Relaxed structures: GaBP2

In GaBP2, every P atom was replaced by As or Sb. Each began in the structure of GaBP2, and the atoms and the lattice relaxed within its symmetry.

GaBP2 (P-6m2), unstable to distortion according to a learned potential, relaxed in r2SCAN+rVV10 (our DFT code):
{"group": "P-6m2", "cell": {"a": 3.601, "c": 7.314}, "sites": [["B", "1a", 0, 0, 0], ["Ga", "1d", "1/3", "2/3", 0.5], ["P", "1c", "1/3", "2/3", 0], ["P", "1f", "2/3", "1/3", 0.5]]}

GaBP2 (P-6m2), unstable to distortion according to a learned potential, relaxed in rVV10 (VASP):
{"group": "P-6m2", "cell": {"a": 3.638, "c": 7.362}, "sites": [["B", "1a", 0, 0, 0], ["Ga", "1d", "1/3", "2/3", 0.5], ["P", "1c", "1/3", "2/3", 0], ["P", "1f", "2/3", "1/3", 0.5]]}

GaBP2 (P-6m2), unstable to distortion according to a learned potential, relaxed in LDA (CP2K):
{"group": "P-6m2", "cell": {"a": 3.582, "c": 6.983}, "sites": [["B", "1a", 0, 0, 0], ["Ga", "1d", "1/3", "2/3", 0.5], ["P", "1c", "1/3", "2/3", 0], ["P", "1f", "2/3", "1/3", 0.5]]}

GaBAs2 (P-6m2), unstable to distortion according to a learned potential, relaxed in r2SCAN+rVV10 (our DFT code):
{"group": "P-6m2", "cell": {"a": 3.756, "c": 7.456}, "sites": [["As", "1c", "1/3", "2/3", 0], ["As", "1f", "2/3", "1/3", 0.5], ["B", "1a", 0, 0, 0], ["Ga", "1d", "1/3", "2/3", 0.5]]}

GaBAs2 (P-6m2), unstable to distortion according to a learned potential, relaxed in rVV10 (VASP):
{"group": "P-6m2", "cell": {"a": 3.831, "c": 7.49}, "sites": [["As", "1c", "1/3", "2/3", 0], ["As", "1f", "2/3", "1/3", 0.5], ["B", "1a", 0, 0, 0], ["Ga", "1d", "1/3", "2/3", 0.5]]}

GaBAs2 (P-6m2), unstable to distortion according to a learned potential, relaxed in LDA (CP2K):
{"group": "P-6m2", "cell": {"a": 3.745, "c": 7.09}, "sites": [["As", "1c", "1/3", "2/3", 0], ["As", "1f", "2/3", "1/3", 0.5], ["B", "1a", 0, 0, 0], ["Ga", "1d", "1/3", "2/3", 0.5]]}

GaBSb2 (P-6m2), unstable to distortion according to a learned potential, relaxed in r2SCAN+rVV10 (our DFT code):
{"group": "P-6m2", "cell": {"a": 4.101, "c": 7.667}, "sites": [["B", "1a", 0, 0, 0], ["Ga", "1d", "1/3", "2/3", 0.5], ["Sb", "1c", "1/3", "2/3", 0], ["Sb", "1f", "2/3", "1/3", 0.5]]}

GaBSb2 (P-6m2), unstable to distortion according to a learned potential, relaxed in rVV10 (VASP):
{"group": "P-6m2", "cell": {"a": 4.209, "c": 7.482}, "sites": [["B", "1a", 0, 0, 0], ["Ga", "1d", "1/3", "2/3", 0.5], ["Sb", "1c", "1/3", "2/3", 0], ["Sb", "1f", "2/3", "1/3", 0.5]]}

GaBSb2 (P-6m2), unstable to distortion according to a learned potential, relaxed in LDA (CP2K):
{"group": "P-6m2", "cell": {"a": 4.074, "c": 7.312}, "sites": [["B", "1a", 0, 0, 0], ["Ga", "1d", "1/3", "2/3", 0.5], ["Sb", "1c", "1/3", "2/3", 0], ["Sb", "1f", "2/3", "1/3", 0.5]]}

GaBAs2 (P-6m2), held on the lattice of GaBP2, relaxed in r2SCAN+rVV10 (our DFT code):
{"group": "P-6m2", "cell": {"a": 3.601, "c": 7.313}, "sites": [["As", "1c", "1/3", "2/3", 0], ["As", "1f", "2/3", "1/3", 0.5], ["B", "1a", 0, 0, 0], ["Ga", "1d", "1/3", "2/3", 0.5]]}

GaBAs2 (P-6m2), held on the lattice of GaBP2, relaxed in rVV10 (VASP):
{"group": "P-6m2", "cell": {"a": 3.639, "c": 7.359}, "sites": [["As", "1c", "1/3", "2/3", 0], ["As", "1f", "2/3", "1/3", 0.5], ["B", "1a", 0, 0, 0], ["Ga", "1d", "1/3", "2/3", 0.5]]}

GaBAs2 (P-6m2), held on the lattice of GaBP2, relaxed in LDA (CP2K):
{"group": "P-6m2", "cell": {"a": 3.582, "c": 6.974}, "sites": [["As", "1c", "1/3", "2/3", 0], ["As", "1f", "2/3", "1/3", 0.5], ["B", "1a", 0, 0, 0], ["Ga", "1d", "1/3", "2/3", 0.5]]}
